Relaxed structures: Mo2Se3Te

The Se and Te atoms of Mo2Se3Te were arranged in different patterns on the sites that they share. All patterns used one cell of 12 atoms with 8 of these sites, and the atoms and the lattice relaxed.

Mo2Se3Te (P3m1), P3m1 order with 15% unlike pairs, relaxed in PBE+D3(BJ) (VASP):
{"group": "P3m1", "cell": {"a": 3.331, "c": 25.923}, "sites": [["Mo", "1b", "1/3", "2/3", 0.1262], ["Mo", "1b", "1/3", "2/3", 0.6272], ["Mo", "1c", "2/3", "1/3", 0.3698], ["Mo", "1c", "2/3", "1/3", 0.8835], ["Se", "1b", "1/3", "2/3", 0.3058], ["Se", "1b", "1/3", "2/3", 0.4337], ["Se", "1b", "1/3", "2/3", 0.9468], ["Se", "1c", "2/3", "1/3", 0.0622], ["Se", "1c", "2/3", "1/3", 0.1901], ["Se", "1c", "2/3", "1/3", 0.6905], ["Te", "1b", "1/3", "2/3", 0.8102], ["Te", "1c", "2/3", "1/3", 0.5539]]}
